Relaxed structures: ScInAlN3

In ScInAlN3, every In atom was replaced by Ga or Y. Each began in the structure of ScInAlN3, and the atoms and the lattice relaxed within its symmetry.

ScGaAlN3 (I4mm), held on the lattice of ScInAlN3, relaxed in PBEsol (Quantum ESPRESSO):
{"group": "I4mm", "cell": {"a": 3.15, "c": 13.136}, "sites": [["Al", "2a", 0, 0, 0.6686], ["Ga", "2a", 0, 0, 0.3255], ["N", "2a", 0, 0, 0.1717], ["N", "2a", 0, 0, 0.5087], ["N", "2a", 0, 0, 0.8251], ["Sc", "2a", 0, 0, 0.0004]]}
